Pd2Co2Ni2SiGe2 (Pm)

Pd2Co2Ni2SiGe2 was built from Pd2Pt2Ni2Ge3 (Amm2; itself made from Pt2Ge by substitution) by replacing Pt by Co, then replacing 33.3% of the Ge by Si in an ordered pattern. Under r2SCAN, the cell relaxed in another spin state than its last run found. The relaxed state has a net moment of 2.5 μB per cell, against 2.6, and lies 0.041 eV per cell higher. The last r2SCAN run on this cell left a force of 0.50 eV/Å and a stress of 1.3 GPa, so it isn't at rest in the electronic state that this run found. That state may be a false one, with values that are far off.

The geometry is from r2SCAN (VASP, 500 eV cutoff) under symmetry constraints. Values from PBEsol (VASP), the machine-learned potential SevenNet-0 and SOGGA (VASP) follow a separate relaxation.

Computing times, on virtual CPUs of a shared AMD EPYC server
Method | k-points | One run
r2SCAN (VASP) | 9×6×6 | not given
r2SCAN (GPAW) | 9×6×6 | 37 min on 8 CPUs
PBEsol (VASP) | 9×6×6 | not given
SOGGA (VASP) | 9×6×6 | not given
SevenNet-0 | n/a | under 1 s on 1 CPU
One run is the wall time to compute the 9-atom cell from scratch, at fixed geometry with those k-points, plus any analysis of its bands, orbitals and charges, which differs between methods.

r2SCAN tends to overstate a metal's moments. SOGGA is a GGA for solids, which keeps the gradient expansion to second order. The density of states is a broadened average over interpolated bands, and can be 20% or more from the value at the Fermi level itself. The spins were started parallel, and another order may lie lower.

The crystal is monoclinic (Pm). Its primitive cell in extended XYZ format, in Å:
9
Lattice="3.5512 0 0 0 5.2966 3.0747 0 -5.2828 3.0517" pbc="T T T"
Ni 0 -1.325 0.797
Ni 0 -3.923 3.817
Si 0 -1.723 3.029
Ge 0 1.737 3.034
Ge 1.776 0.004 0.085
Pd 1.776 -2.068 4.755
Pd 1.776 -3.093 1.84
Co 1.776 -0.131 2.563
Co 0 -0.002 4.562

At 0 K, SevenNet-0 finds no imaginary vibration in a supercell of 72 atoms.

Property | r2SCAN | PBEsol | SevenNet-0 | SOGGA
Formation energy (eV/atom) | −0.310 | −0.397 | −0.423 | −0.435
Spin moment per atom (μB) | 0.29 | 0.08 | n/a | 0.09
Volume per atom (Å³) | 12.79 | 12.41 | 12.87 | 12.29
Bulk modulus (GPa) | n/a | n/a | 175 | n/a
Density of states within 0.4 eV of E_F (states/eV per atom) | 0.41 | 0.81 | n/a | 0.81

It has no band gap in r2SCAN. In GPAW, r2SCAN gives a density of states within 0.4 eV of E_F of 0.34 states/eV per atom.